Relaxed structures: La5Pb3

In La5Pb3, every Pb atom was replaced by In, Sn or Sb. Each began in the structure of La5Pb3, and the atoms and the lattice relaxed within its symmetry.

La5In3 (P63/mcm), unstable to distortion according to a learned potential, relaxed in PBE:
{"group": "P6_3/mcm", "cell": {"a": 9.647, "c": 6.785}, "sites": [["In", "6g", 0, 0.3977, 0.75], ["La", "4d", "1/3", "2/3", 0], ["La", "6g", 0, 0.2396, 0.25]]}

La5Sb3 (P63/mcm), held on the lattice of La5Pb3, relaxed in PBE:
{"group": "P6_3/mcm", "cell": {"a": 9.632, "c": 7.082}, "sites": [["La", "4d", "1/3", "2/3", 0], ["La", "6g", 0, 0.2554, 0.25], ["Sb", "6g", 0, 0.3861, 0.75]]}
